Triclinic BiSb5O8S from first principles

BiSb5O8S was built from Bi6O8S (R-3) by replacing 83.3% of the Bi by Sb in an ordered pattern.

We optimised the atoms and lattice with plane-wave PBEsol in our DFT code. We then ran the hybrid HSE06 (VASP) and the hybrid DD-r2SCANH (our DFT code) on the result.

Computing times, on virtual CPUs of a shared AMD EPYC server
Method | k-points | One run
PBEsol (our DFT code) | 5×5×5 | 2.9 min on 1 CPU
DD-r2SCANH (our DFT code) | 3×3×3 | 1.8 min on 2 CPUs
HSE06 (VASP) | 3×3×3 | not given
One run is the wall time to compute the 15-atom cell from scratch, at fixed geometry with those k-points, plus any analysis of its bands, orbitals and charges, which differs between methods. One run of DD-r2SCANH (our DFT code) leaves out the run for its permittivity.

An atom moved by 0.9 Å as the cell relaxed, so its bonds may not be those that it was built with. Spin-orbit coupling is left out of the properties listed below, though the crystal holds Bi and Sb. The formation energy's elemental references include the S8 molecule. DD-r2SCANH is a dielectric-dependent global hybrid on r2SCAN, whose share of exact exchange is 1/ε∞. By the cell's electronic permittivity in r2SCAN, 1/ε∞ is 15.3%.

Property | Method and value
Band gap (eV) | PBEsol gives 1.71, HSE06 gives 2.56, DD-r2SCANH gives 2.91
Formation energy (eV/atom) | PBEsol gives −1.177
Volume per atom (Å³) | PBEsol gives 17.31
Mean static permittivity | PBEsol gives 36.4

In PBEsol the gap is indirect; the valence edge is mainly O p, S p and Sb s. r2SCAN in our DFT code has no result, as its relaxation didn't settle in 14 steps.

At 0 K, PBEsol finds no imaginary vibration at the zone centre.

The crystal is triclinic (P1). Its primitive cell in POSCAR format:
BiSb5O8S
1.0
3.3133 1.9457 6.6264
-3.3686 1.9455 6.6532
-0.0284 -3.9059 6.6441
O S Sb Bi
8 1 5 1
Direct
0.6012 0.5891 0.5732
0.4215 0.427 0.4303
0.8334 0.6261 0.1251
0.1408 0.3724 0.8778
0.6154 0.1437 0.832
0.3757 0.8729 0.1541
0.1321 0.841 0.6156
0.874 0.1559 0.3736
0.9976 0.9855 0.9979
0.8976 0.2365 0.5748
0.1108 0.7552 0.424
0.7547 0.4258 0.1105
0.5723 0.8848 0.2546
0.4204 0.1149 0.7544
0.2525 0.5691 0.9022